W3HfS4Se4 (P-6m2)

W3HfS4Se4 was modelled from W3MoS4Se4 (P-6m2; itself made from WS2 by substitution) by replacing Mo by Hf.

We optimised the atoms and lattice with plane-wave PBE+D3(BJ) in VASP, keeping the symmetry.

Computing times, on virtual CPUs of a shared server
Method | k-points | One run
PBE+D3(BJ) (VASP) | 11×11×1 | not given
r2SCAN (GPAW) | 11×11×1 | 3.8 min on 8 CPUs
HSE06 (VASP) | 6×6×1 | not given
One run is the wall time to compute the 12-atom cell from scratch, at fixed geometry with those k-points, plus any analysis of its bands, orbitals and charges, which differs between methods.

The density of states is a broadened average over interpolated bands, and can be 20% or more from the value at the Fermi level itself. The formation energy's elemental references include the S8 molecule.

The crystal is hexagonal (P-6m2). Its primitive cell in POSCAR format:
W3HfS4Se4
1.0
3.301 0 0
-1.6505 2.8588 0
0 0 24.7894
S Se Hf W
4 4 1 3
Direct
0.3333 0.6667 0.9346
0.3333 0.6667 0.0654
0.3333 0.6667 0.4385
0.3333 0.6667 0.5615
0.6667 0.3333 0.6809
0.6667 0.3333 0.8163
0.6667 0.3333 0.1837
0.6667 0.3333 0.3191
0.6667 0.3333 0
0.3333 0.6667 0.7486
0.3333 0.6667 0.2514
0.6667 0.3333 0.5

Method | Formation energy (eV/atom) | Volume per atom (Å³) | Density of states within 0.4 eV of E_F (states/eV per atom)
PBE+D3(BJ) | −0.846 | 19.49 | 0.18

It has no band gap in PBE+D3(BJ), and the states at the Fermi level are mainly W d and Hf d.